Relaxed structures: Ga2SbAs

Biaxial strain was applied to Ga2SbAs in the (0001) plane. Positive strain is tensile. Indices refer to the conventional cell of the ordered crystal (P3m1). On the cubic axes of the simpler crystal in which As and Sb aren't told apart, (0001) is of the type {111}. The atoms and the rest of the lattice relaxed, so that the only stress is the imposed one.

Ga2SbAs (P3m1), +1% biaxial strain in the (0001) plane, relaxed in PBE (VASP):
{"group": "P3m1", "cell": {"a": 4.281, "c": 20.641}, "sites": [["As", "1a", 0, 0, 0.6348], ["As", "1b", "1/3", "2/3", 0.949], ["As", "1c", "2/3", "1/3", 0.7922], ["Ga", "1a", 0, 0, 0.5145], ["Ga", "1a", 0, 0, 0.985], ["Ga", "1b", "1/3", "2/3", 0.3383], ["Ga", "1b", "1/3", "2/3", 0.8277], ["Ga", "1c", "2/3", "1/3", 0.1618], ["Ga", "1c", "2/3", "1/3", 0.6714], ["Sb", "1a", 0, 0, 0.1158], ["Sb", "1b", "1/3", "2/3", 0.4678], ["Sb", "1c", "2/3", "1/3", 0.2917]]}

Ga2SbAs (P3m1), +2% biaxial strain in the (0001) plane, relaxed in PBE (VASP):
{"group": "P3m1", "cell": {"a": 4.323, "c": 20.555}, "sites": [["As", "1a", 0, 0, 0.635], ["As", "1b", "1/3", "2/3", 0.9493], ["As", "1c", "2/3", "1/3", 0.7925], ["Ga", "1a", 0, 0, 0.5141], ["Ga", "1a", 0, 0, 0.9849], ["Ga", "1b", "1/3", "2/3", 0.3379], ["Ga", "1b", "1/3", "2/3", 0.8275], ["Ga", "1c", "2/3", "1/3", 0.1615], ["Ga", "1c", "2/3", "1/3", 0.6711], ["Sb", "1a", 0, 0, 0.1163], ["Sb", "1b", "1/3", "2/3", 0.468], ["Sb", "1c", "2/3", "1/3", 0.292]]}

Ga2SbAs (P3m1), +3% biaxial strain in the (0001) plane, relaxed in PBE (VASP):
{"group": "P3m1", "cell": {"a": 4.366, "c": 20.461}, "sites": [["As", "1a", 0, 0, 0.6352], ["As", "1b", "1/3", "2/3", 0.9497], ["As", "1c", "2/3", "1/3", 0.7927], ["Ga", "1a", 0, 0, 0.5137], ["Ga", "1a", 0, 0, 0.9846], ["Ga", "1b", "1/3", "2/3", 0.3375], ["Ga", "1b", "1/3", "2/3", 0.8273], ["Ga", "1c", "2/3", "1/3", 0.1611], ["Ga", "1c", "2/3", "1/3", 0.6707], ["Sb", "1a", 0, 0, 0.1167], ["Sb", "1b", "1/3", "2/3", 0.4683], ["Sb", "1c", "2/3", "1/3", 0.2924]]}

Ga2SbAs (P3m1), +3% biaxial strain in the (0001) plane, other dimensions held, relaxed in PBE (VASP):
{"group": "P3m1", "cell": {"a": 4.366, "c": 20.727}, "sites": [["As", "1a", 0, 0, 0.6346], ["As", "1b", "1/3", "2/3", 0.9492], ["As", "1c", "2/3", "1/3", 0.7922], ["Ga", "1a", 0, 0, 0.514], ["Ga", "1a", 0, 0, 0.985], ["Ga", "1b", "1/3", "2/3", 0.3379], ["Ga", "1b", "1/3", "2/3", 0.8276], ["Ga", "1c", "2/3", "1/3", 0.1616], ["Ga", "1c", "2/3", "1/3", 0.6711], ["Sb", "1a", 0, 0, 0.1165], ["Sb", "1b", "1/3", "2/3", 0.468], ["Sb", "1c", "2/3", "1/3", 0.2922]]}
